Relaxed structures: Nb6PtGe

One point defect at a time was put into Nb6PtGe: Ge vacancy; Pt vacancy. The perfect cell has 32 atoms. Its lattice was held, and the atoms relaxed.

Nb6PtGe (Pm-3), relaxed in r2SCAN:
{"group": "Pm-3", "cell": {"a": 5.161}, "sites": [["Ge", "1b", 0.5, 0.5, 0.5], ["Nb", "6g", 0, 0.2484, 0.5], ["Pt", "1a", 0, 0, 0]]}

Nb6PtGe (Pm-3), relaxed in PBEsol:
{"group": "Pm-3", "cell": {"a": 5.12}, "sites": [["Ge", "1b", 0.5, 0.5, 0.5], ["Nb", "6g", 0, 0.2484, 0.5], ["Pt", "1a", 0, 0, 0]]}

Nb6PtGe (Pm-3), relaxed in r2SCAN+SOC:
{"group": "Pm-3", "cell": {"a": 5.161}, "sites": [["Ge", "1b", 0.5, 0.5, 0.5], ["Nb", "6g", 0, 0.2485, 0.5], ["Pt", "1a", 0, 0, 0]]}

A neutral Ge vacancy in Nb6PtGe (Pm-3), 32-atom cell, relaxed in r2SCAN:
{"group": "Im-3", "cell": {"a": 10.321}, "sites": [["Ge", "6b", 0, 0, 0.5], ["Nb", "24g", 0, 0.2463, 0.373], ["Nb", "24g", 0, 0.2594, 0.1251], ["Pt", "8c", 0.25, 0.25, 0.25]]}

A neutral Ge vacancy in Nb6PtGe (Pm-3), 32-atom cell, relaxed in PBEsol:
{"group": "Im-3", "cell": {"a": 10.24}, "sites": [["Ge", "6b", 0, 0, 0.5], ["Nb", "24g", 0, 0.2468, 0.373], ["Nb", "24g", 0, 0.2578, 0.1251], ["Pt", "8c", 0.25, 0.25, 0.25]]}

A neutral Ge vacancy in Nb6PtGe (Pm-3), 32-atom cell, relaxed in r2SCAN+SOC:
{"group": "Im-3", "cell": {"a": 10.321}, "sites": [["Ge", "6b", 0, 0, 0.5], ["Nb", "24g", 0, 0.2465, 0.3729], ["Nb", "24g", 0, 0.259, 0.1251], ["Pt", "8c", 0.25, 0.25, 0.25]]}

A neutral Pt vacancy in Nb6PtGe (Pm-3), 32-atom cell, relaxed in r2SCAN:
{"group": "Im-3", "cell": {"a": 10.321}, "sites": [["Ge", "8c", 0.25, 0.25, 0.25], ["Nb", "24g", 0, 0.1252, 0.2456], ["Nb", "24g", 0, 0.3757, 0.2544], ["Pt", "6b", 0, 0, 0.5]]}

A neutral Pt vacancy in Nb6PtGe (Pm-3), 32-atom cell, relaxed in PBEsol:
{"group": "Im-3", "cell": {"a": 10.24}, "sites": [["Ge", "8c", 0.25, 0.25, 0.25], ["Nb", "24g", 0, 0.125, 0.2463], ["Nb", "24g", 0, 0.3755, 0.254], ["Pt", "6b", 0, 0, 0.5]]}

A neutral Pt vacancy in Nb6PtGe (Pm-3), 32-atom cell, relaxed in r2SCAN+SOC:
{"group": "Im-3", "cell": {"a": 10.321}, "sites": [["Ge", "8c", 0.25, 0.25, 0.25], ["Nb", "24g", 0, 0.1252, 0.246], ["Nb", "24g", 0, 0.3757, 0.2543], ["Pt", "6b", 0, 0, 0.5]]}
